Cu2VTe3S (Cm)

This crystal was modelled from Cu2VS4 (P-42m) by replacing 75% of the S by Te in an ordered pattern.

r2SCAN+D3(BJ): meta-GGA DFT (our DFT code), gave the structure
HSE06+D3(BJ): hybrid DFT (our DFT code), relaxed for itself
rVV10: plane-wave DFT (our DFT code), relaxed for itself

Computing times, on virtual CPUs of a shared AMD EPYC server
Method | k-points | One run
r2SCAN+D3(BJ) (our DFT code) | 7×7×8 | 3.7 min on 1 CPU
rVV10 (our DFT code) | 7×7×8 | 2.3 min on 1 CPU
r2SCAN (our DFT code) | 7×7×8 | 2.1 min on 1 CPU
SCAN+rVV10 (VASP) | 7×7×8 | not given
HSE06+D3(BJ) (our DFT code) | 6×6×7 | 93 s on 6 CPUs
PBEsol+DMFT (w2dynamics) | 6×6×6 | not given
One run is the wall time to compute the 7-atom cell from scratch, at fixed geometry with those k-points, plus any analysis of its bands, orbitals and charges, which differs between methods. DMFT's k-points and times are for primitive cells, which can have fewer atoms, and one run covers its bands and all the iterations of its loop.

The formation energy's elemental references include the S8 molecule. HSE06+D3(BJ) (our DFT code): In tests on layered crystals, this functional made a layer's own lattice about 1% too small, and put the layers about 3% too close. HSE06+D3(BJ) tends to make a metal's bands too wide and its moments too large, so a GGA is often nearer to measurement. The density of states is a broadened average over interpolated bands, and can be 20% or more from the value at the Fermi level itself.

Property | r2SCAN+D3(BJ) | HSE06+D3(BJ) | rVV10
Formation energy (eV/atom) | −0.290 | −0.210 | −0.244
Volume per atom (Å³) | 25.51 | 23.51 | 26.58
Density of states within 0.4 eV of E_F (states/eV per atom) | 0.47 | 0.34 | 0.52

It has no band gap in r2SCAN+D3(BJ). It has none in HSE06+D3(BJ) either. Dynamical mean-field theory (PBEsol+DMFT in w2dynamics; U = 4.9 eV and J = 0.64 eV on V d; a static U of 3 eV on S p and 2 eV on Te p) describes the paramagnet at 600 K. Such results depend on U and J, and some true Mott insulators stay metals. The paramagnet is a Fermi liquid. It has a mass enhancement of 1.0 and no large unscreened d moment.

At 0 K, r2SCAN+D3(BJ) finds no imaginary vibration at the zone centre, though rVV10 finds almost no stiffness against one strain. Its r2SCAN+D3(BJ) energy of mixing from Cu2VS4 and Cu2VTe4 in the P-42m structure is −15 meV/atom.

data_Cu2VTe3S
_symmetry_space_group_name_H-M 'Cm'
_symmetry_Int_Tables_number 8
_cell_length_a 8.111
_cell_length_b 7.803
_cell_length_c 5.668
_cell_angle_alpha 90
_cell_angle_beta 95.53
_cell_angle_gamma 90
loop_
_atom_site_label
_atom_site_fract_x
_atom_site_fract_y
_atom_site_fract_z
Te1 0.0126 0.2531 0.266
Te2 0.2302 0 0.7216
S1 0.7629 0 0.7734
V1 0.9966 0 0.9881
Cu1 0.2426 0.2622 0.9924